Monoclinic K2CaZrS4 from first principles

This crystal was built from K2MgZrS4 (P2/m) by replacing Mg by Ca.

Method
Structure relaxed by HSE06 in our DFT code. Also run on that structure: G0W0@HSE06 (VASP). Relaxed separately: r2SCAN (our DFT code).

Computing times, on virtual CPUs of a shared AMD EPYC server
Method | k-points | One run
HSE06 (our DFT code) | 4×7×4 | 57 s on 2 CPUs
r2SCAN (our DFT code) | 4×7×4 | 45 s on 1 CPU
mBJ (VASP) | 4×7×4 | not given
Hartree-Fock (our DFT code) | 3×4×3 | 98 s on 1 CPU
G0W0@HSE06 (VASP) | 2×4×2 | not given
evGW0@r2SCAN (VASP) | 2×3×2 | not given
One run is the wall time to compute the 8-atom cell from scratch, at fixed geometry with those k-points, plus any analysis of its bands, orbitals and charges, which differs between methods. Semilocal runs correct the energies, forces and stresses of Hartree-Fock (our DFT code) for a coarse k-mesh, and a single run's time leaves them out.

The G0W0@HSE06 gap is rough, as its basis and k-mesh aren't fully converged. The formation energy's elemental references include the S8 molecule.

Structure
data_K2CaZrS4
_symmetry_space_group_name_H-M 'P2/m'
_symmetry_Int_Tables_number 10
_cell_length_a 6.937
_cell_length_b 3.936
_cell_length_c 7.616
_cell_angle_alpha 90
_cell_angle_beta 107.05
_cell_angle_gamma 90
loop_
_atom_site_label
_atom_site_fract_x
_atom_site_fract_y
_atom_site_fract_z
Ca1 0 0.5 0.5
S1 0.261 0 0.6984
S2 0.2882 0.5 0.3042
K1 0 0 0
K2 0.5 0.5 0
Zr1 0.5 0 0.5

Properties
Property | Method and value
Band gap (eV) | HSE06 gives 2.08, G0W0@HSE06 gives 2.89, r2SCAN gives 1.49
Formation energy (eV/atom) | HSE06 gives −1.806, r2SCAN gives −1.932
Volume per atom (Å³) | HSE06 gives 24.85, r2SCAN gives 24.82
Harmonic-mean electron mass (m_e) | r2SCAN gives 0.658
Harmonic-mean hole mass (m_e) | r2SCAN gives 0.62

In HSE06 the gap is direct. The self-consistent evGW0@r2SCAN in the program VASP gives a band gap of 2.97 eV. Hartree-Fock typically makes a semiconductor's gap 5.9 eV too wide. Hartree-Fock in our DFT code disagrees on the band gap, giving 8.40 eV. mBJ in the program VASP disagrees on the harmonic-mean electron mass, giving 0.882 m_e.

Stability
At 0 K, HSE06 finds no imaginary vibration at the zone centre.